Hexagonal BaCaBO3F from first principles

BaCaBO3F was derived from BaZnBO3F (P-6) by replacing Zn by Ca.

How was it computed?
r2SCAN: meta-GGA DFT (our DFT code), gave the structure
HSE06: hybrid DFT (VASP), at the r2SCAN geometry
PBEsol: plane-wave DFT (our DFT code), relaxed for itself

Computing times, on virtual CPUs of a shared AMD EPYC server
Method | k-points | One run
r2SCAN (our DFT code) | 6×6×6 | 26 s on 1 CPU
PBEsol (our DFT code) | 6×6×6 | 16 s on 1 CPU
r2SCAN+D3(BJ)-ATM (our DFT code) | 6×6×6 | 20 s on 1 CPU
MS1 (VASP) | 6×6×6 | not given
HSE06 (VASP) | 3×3×3 | not given
r2SCAN0 (our DFT code) | 3×3×3 | 38 s on 1 CPU
RPA@r2SCAN (VASP) | n/a | not given
HSE06+BSE (VASP) | 7×7×8 | not given
One run is the wall time to compute the 7-atom cell from scratch, at fixed geometry with those k-points, plus any analysis of its bands, orbitals and charges, which differs between methods. The time of a method with +BSE in its name includes its semilocal bands and screening, but not the run whose gap it borrows. The RPA's time for a cell covers about twenty starts of its program, on the primitive cell and several k-meshes, which count as one run.

A machine-learned potential finds that this structure, once disturbed, distorts and gains at least 5 meV per atom.

What does the calculation predict?
Property | r2SCAN | HSE06 | PBEsol
Band gap (eV) | 3.85 | 4.97 | 3.40
Formation energy (eV/atom) | −3.303 | n/a | −3.110
Volume per atom (Å³) | 14.87 | n/a | 14.61
Mean static permittivity | 12.2 | n/a | 14.3
Bulk modulus (GPa) | n/a | n/a | 78
Harmonic-mean electron mass (m_e) | 0.533 | n/a | 0.514

In r2SCAN the gap is indirect; the valence edge is mainly O p. Excitons were added by the Bethe-Salpeter equation (HSE06+BSE, in VASP), on PBEsol bands moved rigidly to the gap of HSE06. In tests, such excitons' binding energies lay up to 35% above those of published calculations. The ions are held still. In a polar crystal their screening weakens the real binding, at times severalfold if it is well under 1 eV. The equation's k-mesh and limited bands can put its refractive index 5% off, or 10% near the absorption edge. HSE06's gap is often 1 to 3 eV too narrow in a wide-gap crystal, and about 1 eV in a thin film, which puts the excitons too low by as much, and an index up to 15% too high. In HSE06+BSE, the lowest direct exciton's binding energy is 0.73 eV and the mean refractive index at 589 nm is 1.76. The binding energy counts from the smallest direct gap, and that exciton is dark or weak. The cohesive energies that follow leave out zero-point motion and spin-orbit coupling. Auxiliary-field quantum Monte Carlo (AFQMC, in our DFT code with VASP) gives a cohesive energy of 6.02 ± 0.09 eV/atom at the r2SCAN geometry, while PBEsol gives 6.31, r2SCAN gives 6.10, Hartree-Fock gives 4.35 and the RPA on Hartree-Fock's orbitals gives 5.73.

What is known of its stability?
At 0 K, r2SCAN finds no imaginary vibration at the zone centre, though the machine-learned potential SevenNet-l3i5 finds it unstable, with imaginary vibration in a supercell of 56 atoms (down to 76i cm⁻¹). The RPA's numerical error is about 5 meV per atom in a crystal with a clear gap and 15 in one without, or at times three times that, so it doesn't resolve smaller differences. In RPA@r2SCAN (VASP), at the r2SCAN geometry, this crystal's formation energy from the elements is −3.313 eV/atom.

Where are the atoms?
The crystal is hexagonal, P-6 (No. 174), with a = 5.236 Å, c = 4.384 Å. Its sites are B 1d (1/3, 2/3, 1/2); O 3k (0.0339, 0.4719, 1/2); F 1a (0, 0, 0); Ca 1b (0, 0, 1/2); Ba 1e (2/3, 1/3, 0). Ca has 2 F at 2.19 and 3 O at 2.39 Å; B has 3 O at 1.38 Å.